Relaxed structures: CrFe5Al2

A uniaxial stress strained CrFe5Al2 along [001]. Positive strain is tensile. The atoms and the rest of the lattice relaxed, so that the only stress is the imposed one.

CrFe5Al2 (I4/mmm), spin-polarized, relaxed in LDA (our DFT code):
{"group": "I4/mmm", "cell": {"a": 3.881, "c": 11.271}, "sites": [["Al", "4e", 0, 0, 0.2505], ["Cr", "2a", 0, 0, 0], ["Fe", "2b", 0, 0, 0.5], ["Fe", "8g", 0, 0.5, 0.1192]]}

CrFe5Al2 (I4/mmm), spin-polarized, relaxed in r2SCAN (our DFT code) (doubtful):
{"group": "I4/mmm", "cell": {"a": 4.275, "c": 10.741}, "sites": [["Al", "4e", 0, 0, 0.2509], ["Cr", "2a", 0, 0, 0], ["Fe", "2b", 0, 0, 0.5], ["Fe", "8g", 0, 0.5, 0.1183]]}

CrFe5Al2 (I4/mmm), -2.4% uniaxial strain along [001], spin-polarized, relaxed in PBEsol (VASP):
{"group": "I4/mmm", "cell": {"a": 3.973, "c": 11.049}, "sites": [["Al", "4e", 0, 0, 0.2507], ["Cr", "2a", 0, 0, 0], ["Fe", "2b", 0, 0, 0.5], ["Fe", "8g", 0, 0.5, 0.1189]]}

CrFe5Al2 (I4/mmm), -2.4% uniaxial strain along [001], spin-polarized, relaxed in LDA (our DFT code):
{"group": "I4/mmm", "cell": {"a": 3.919, "c": 10.998}, "sites": [["Al", "4e", 0, 0, 0.2507], ["Cr", "2a", 0, 0, 0], ["Fe", "2b", 0, 0, 0.5], ["Fe", "8g", 0, 0.5, 0.1194]]}

CrFe5Al2 (I4/mmm), -2.4% uniaxial strain along [001], spin-polarized, relaxed in r2SCAN (our DFT code) (doubtful):
{"group": "I4/mmm", "cell": {"a": 4.295, "c": 10.558}, "sites": [["Al", "4e", 0, 0, 0.2509], ["Cr", "2a", 0, 0, 0], ["Fe", "2b", 0, 0, 0.5], ["Fe", "8g", 0, 0.5, 0.1189]]}

CrFe5Al2 (I4/mmm), -1.2% uniaxial strain along [001], spin-polarized, relaxed in PBEsol (VASP):
{"group": "I4/mmm", "cell": {"a": 3.956, "c": 11.185}, "sites": [["Al", "4e", 0, 0, 0.2506], ["Cr", "2a", 0, 0, 0], ["Fe", "2b", 0, 0, 0.5], ["Fe", "8g", 0, 0.5, 0.1187]]}

CrFe5Al2 (I4/mmm), -1.2% uniaxial strain along [001], spin-polarized, relaxed in LDA (our DFT code):
{"group": "I4/mmm", "cell": {"a": 3.9, "c": 11.133}, "sites": [["Al", "4e", 0, 0, 0.2506], ["Cr", "2a", 0, 0, 0], ["Fe", "2b", 0, 0, 0.5], ["Fe", "8g", 0, 0.5, 0.1193]]}

CrFe5Al2 (I4/mmm), -1.2% uniaxial strain along [001], spin-polarized, relaxed in r2SCAN (our DFT code) (doubtful):
{"group": "I4/mmm", "cell": {"a": 4.281, "c": 10.688}, "sites": [["Al", "4e", 0, 0, 0.2509], ["Cr", "2a", 0, 0, 0], ["Fe", "2b", 0, 0, 0.5], ["Fe", "8g", 0, 0.5, 0.1185]]}

CrFe5Al2 (I4/mmm), +1.2% uniaxial strain along [001], spin-polarized, relaxed in PBEsol (VASP):
{"group": "I4/mmm", "cell": {"a": 3.921, "c": 11.456}, "sites": [["Al", "4e", 0, 0, 0.2505], ["Cr", "2a", 0, 0, 0], ["Fe", "2b", 0, 0, 0.5], ["Fe", "8g", 0, 0.5, 0.1184]]}

CrFe5Al2 (I4/mmm), +1.2% uniaxial strain along [001], spin-polarized, relaxed in LDA (our DFT code):
{"group": "I4/mmm", "cell": {"a": 3.862, "c": 11.404}, "sites": [["Al", "4e", 0, 0, 0.2504], ["Cr", "2a", 0, 0, 0], ["Fe", "2b", 0, 0, 0.5], ["Fe", "8g", 0, 0.5, 0.1192]]}

CrFe5Al2 (I4/mmm), +1.2% uniaxial strain along [001], spin-polarized, relaxed in r2SCAN (our DFT code) (doubtful):
{"group": "I4/mmm", "cell": {"a": 4.25, "c": 10.947}, "sites": [["Al", "4e", 0, 0, 0.251], ["Cr", "2a", 0, 0, 0], ["Fe", "2b", 0, 0, 0.5], ["Fe", "8g", 0, 0.5, 0.1176]]}

CrFe5Al2 (I4/mmm), +2.4% uniaxial strain along [001], spin-polarized, relaxed in PBEsol (VASP):
{"group": "I4/mmm", "cell": {"a": 3.903, "c": 11.592}, "sites": [["Al", "4e", 0, 0, 0.2504], ["Cr", "2a", 0, 0, 0], ["Fe", "2b", 0, 0, 0.5], ["Fe", "8g", 0, 0.5, 0.1183]]}

CrFe5Al2 (I4/mmm), +2.4% uniaxial strain along [001], spin-polarized, relaxed in LDA (our DFT code):
{"group": "I4/mmm", "cell": {"a": 3.841, "c": 11.539}, "sites": [["Al", "4e", 0, 0, 0.2502], ["Cr", "2a", 0, 0, 0], ["Fe", "2b", 0, 0, 0.5], ["Fe", "8g", 0, 0.5, 0.1193]]}

CrFe5Al2 (I4/mmm), +2.4% uniaxial strain along [001], other dimensions held, spin-polarized, relaxed in PBEsol (VASP):
{"group": "I4/mmm", "cell": {"a": 3.939, "c": 11.592}, "sites": [["Al", "4e", 0, 0, 0.2505], ["Cr", "2a", 0, 0, 0], ["Fe", "2b", 0, 0, 0.5], ["Fe", "8g", 0, 0.5, 0.1179]]}

CrFe5Al2 (I4/mmm), +2.4% uniaxial strain along [001], other dimensions held, spin-polarized, relaxed in LDA (our DFT code):
{"group": "I4/mmm", "cell": {"a": 3.882, "c": 11.539}, "sites": [["Al", "4e", 0, 0, 0.2503], ["Cr", "2a", 0, 0, 0], ["Fe", "2b", 0, 0, 0.5], ["Fe", "8g", 0, 0.5, 0.1186]]}

CrFe5Al2 (I4/mmm), +2.4% uniaxial strain along [001], other dimensions held, spin-polarized, relaxed in r2SCAN (our DFT code) (doubtful):
{"group": "I4/mmm", "cell": {"a": 4.305, "c": 11.077}, "sites": [["Al", "4e", 0, 0, 0.2513], ["Cr", "2a", 0, 0, 0], ["Fe", "2b", 0, 0, 0.5], ["Fe", "8g", 0, 0.5, 0.1168]]}
